Relaxed structures: Mg2RhSi

One point defect at a time was put into Mg2RhSi: Mg vacancy; Si vacancy; Rh vacancy. The perfect cell has 32 atoms. Its lattice was held, and the atoms relaxed.

Mg2RhSi (P63/mmc), relaxed in r2SCAN+D3(BJ)-ATM:
{"group": "P6_3/mmc", "cell": {"a": 4.154, "c": 8.809}, "sites": [["Mg", "4f", "1/3", "2/3", 0.5853], ["Rh", "2c", "1/3", "2/3", 0.25], ["Si", "2b", 0, 0, 0.25]]}

A neutral Mg vacancy in Mg2RhSi (P63/mmc), 32-atom cell, relaxed in r2SCAN:
{"group": "P3m1", "cell": {"a": 8.33, "c": 8.879}, "sites": [["Mg", "1a", 0, 0, 0.9022], ["Mg", "1c", "2/3", "1/3", 0.0953], ["Mg", "1c", "2/3", "1/3", 0.4251], ["Mg", "3d", 0.0257, 0.5129, 0.574], ["Mg", "3d", 0.133, 0.266, 0.441], ["Mg", "3d", 0.1738, 0.3476, 0.0884], ["Mg", "3d", 0.5079, 0.0158, 0.9071], ["Rh", "1a", 0, 0, 0.2284], ["Rh", "1c", "2/3", "1/3", 0.7388], ["Rh", "3d", 0.0002, 0.5001, 0.2556], ["Rh", "3d", 0.1686, 0.3372, 0.7512], ["Si", "1b", "1/3", "2/3", 0.2834], ["Si", "1b", "1/3", "2/3", 0.7716], ["Si", "3d", 0.3287, 0.1644, 0.7283], ["Si", "3d", 0.3336, 0.1668, 0.2447]]}

A neutral Mg vacancy in Mg2RhSi (P63/mmc), 32-atom cell, relaxed in PBEsol:
{"group": "P3m1", "cell": {"a": 8.321, "c": 8.803}, "sites": [["Mg", "1a", 0, 0, 0.9035], ["Mg", "1c", "2/3", "1/3", 0.0932], ["Mg", "1c", "2/3", "1/3", 0.4262], ["Mg", "3d", 0.0272, 0.5136, 0.5723], ["Mg", "3d", 0.1317, 0.2634, 0.4429], ["Mg", "3d", 0.1741, 0.3483, 0.0871], ["Mg", "3d", 0.508, 0.016, 0.9087], ["Rh", "1a", 0, 0, 0.2276], ["Rh", "1c", "2/3", "1/3", 0.7393], ["Rh", "3d", 0.0001, 0.5001, 0.2549], ["Rh", "3d", 0.1686, 0.3372, 0.7518], ["Si", "1b", "1/3", "2/3", 0.2851], ["Si", "1b", "1/3", "2/3", 0.7731], ["Si", "3d", 0.3285, 0.1643, 0.7277], ["Si", "3d", 0.3338, 0.1669, 0.2437]]}

A neutral Mg vacancy in Mg2RhSi (P63/mmc), 32-atom cell, relaxed in r2SCAN+D3(BJ)-ATM:
{"group": "P3m1", "cell": {"a": 8.309, "c": 8.809}, "sites": [["Mg", "1a", 0, 0, 0.9026], ["Mg", "1c", "2/3", "1/3", 0.0944], ["Mg", "1c", "2/3", "1/3", 0.4256], ["Mg", "3d", 0.0264, 0.5132, 0.5735], ["Mg", "3d", 0.1327, 0.2654, 0.4414], ["Mg", "3d", 0.1739, 0.3479, 0.0876], ["Mg", "3d", 0.508, 0.016, 0.9081], ["Rh", "1a", 0, 0, 0.2279], ["Rh", "1c", "2/3", "1/3", 0.7392], ["Rh", "3d", 0.0003, 0.5001, 0.2552], ["Rh", "3d", 0.1685, 0.3371, 0.7517], ["Si", "1b", "1/3", "2/3", 0.2842], ["Si", "1b", "1/3", "2/3", 0.773], ["Si", "3d", 0.3288, 0.1644, 0.7279], ["Si", "3d", 0.3336, 0.1668, 0.2442]]}

A neutral Si vacancy in Mg2RhSi (P63/mmc), 32-atom cell, relaxed in r2SCAN:
{"group": "P-6m2", "cell": {"a": 8.33, "c": 8.879}, "sites": [["Mg", "2h", "1/3", "2/3", 0.1641], ["Mg", "2i", "2/3", "1/3", 0.3264], ["Mg", "6n", 0.1697, 0.3393, 0.3369], ["Mg", "6n", 0.3089, 0.1544, 0.1615], ["Rh", "1d", "1/3", "2/3", 0.5], ["Rh", "1e", "2/3", "1/3", 0], ["Rh", "3j", 0.1758, 0.3516, 0], ["Rh", "3k", 0.3331, 0.1666, 0.5], ["Si", "1b", 0, 0, 0.5], ["Si", "3j", 0.5026, 0.0052, 0], ["Si", "3k", 0.5013, 0.0025, 0.5]]}

A neutral Si vacancy in Mg2RhSi (P63/mmc), 32-atom cell, relaxed in PBEsol:
{"group": "P-6m2", "cell": {"a": 8.321, "c": 8.803}, "sites": [["Mg", "2h", "1/3", "2/3", 0.1652], ["Mg", "2i", "2/3", "1/3", 0.3249], ["Mg", "6n", 0.1699, 0.3397, 0.3356], ["Mg", "6n", 0.3086, 0.1543, 0.1627], ["Rh", "1d", "1/3", "2/3", 0.5], ["Rh", "1e", "2/3", "1/3", 0], ["Rh", "3j", 0.1754, 0.3508, 0], ["Rh", "3k", 0.3331, 0.1665, 0.5], ["Si", "1b", 0, 0, 0.5], ["Si", "3j", 0.5025, 0.0049, 0], ["Si", "3k", 0.5013, 0.0025, 0.5]]}

A neutral Si vacancy in Mg2RhSi (P63/mmc), 32-atom cell, relaxed in r2SCAN+D3(BJ)-ATM:
{"group": "P-6m2", "cell": {"a": 8.309, "c": 8.809}, "sites": [["Mg", "2h", "1/3", "2/3", 0.1645], ["Mg", "2i", "2/3", "1/3", 0.3261], ["Mg", "6n", 0.1697, 0.3394, 0.3362], ["Mg", "6n", 0.3093, 0.1547, 0.1622], ["Rh", "1d", "1/3", "2/3", 0.5], ["Rh", "1e", "2/3", "1/3", 0], ["Rh", "3j", 0.1752, 0.3505, 0], ["Rh", "3k", 0.3332, 0.1666, 0.5], ["Si", "1b", 0, 0, 0.5], ["Si", "3j", 0.5025, 0.005, 0], ["Si", "3k", 0.5012, 0.0024, 0.5]]}

A neutral Rh vacancy in Mg2RhSi (P63/mmc), 32-atom cell, relaxed in r2SCAN:
{"group": "P-6m2", "cell": {"a": 8.33, "c": 8.879}, "sites": [["Mg", "2g", 0, 0, 0.3441], ["Mg", "2i", "2/3", "1/3", 0.1652], ["Mg", "6n", 0.0035, 0.5017, 0.3351], ["Mg", "6n", 0.1627, 0.3255, 0.1616], ["Rh", "1f", "2/3", "1/3", 0.5], ["Rh", "3j", 0.0036, 0.5018, 0], ["Rh", "3k", 0.1664, 0.3327, 0.5], ["Si", "1c", "1/3", "2/3", 0], ["Si", "1d", "1/3", "2/3", 0.5], ["Si", "3j", 0.3472, 0.1736, 0], ["Si", "3k", 0.3357, 0.1679, 0.5]]}

A neutral Rh vacancy in Mg2RhSi (P63/mmc), 32-atom cell, relaxed in PBEsol:
{"group": "P-6m2", "cell": {"a": 8.321, "c": 8.803}, "sites": [["Mg", "2g", 0, 0, 0.342], ["Mg", "2i", "2/3", "1/3", 0.1665], ["Mg", "6n", 0.0032, 0.5016, 0.3337], ["Mg", "6n", 0.1633, 0.3265, 0.1631], ["Rh", "1f", "2/3", "1/3", 0.5], ["Rh", "3j", 0.0035, 0.5018, 0], ["Rh", "3k", 0.1663, 0.3325, 0.5], ["Si", "1c", "1/3", "2/3", 0], ["Si", "1d", "1/3", "2/3", 0.5], ["Si", "3j", 0.3458, 0.1729, 0], ["Si", "3k", 0.3355, 0.1677, 0.5]]}

A neutral Rh vacancy in Mg2RhSi (P63/mmc), 32-atom cell, relaxed in r2SCAN+D3(BJ)-ATM:
{"group": "P-6m2", "cell": {"a": 8.309, "c": 8.809}, "sites": [["Mg", "2g", 0, 0, 0.3431], ["Mg", "2i", "2/3", "1/3", 0.1656], ["Mg", "6n", 0.0034, 0.5017, 0.3344], ["Mg", "6n", 0.1628, 0.3255, 0.1622], ["Rh", "1f", "2/3", "1/3", 0.5], ["Rh", "3j", 0.0036, 0.5018, 0], ["Rh", "3k", 0.1663, 0.3327, 0.5], ["Si", "1c", "1/3", "2/3", 0], ["Si", "1d", "1/3", "2/3", 0.5], ["Si", "3j", 0.3461, 0.1731, 0], ["Si", "3k", 0.3356, 0.1678, 0.5]]}
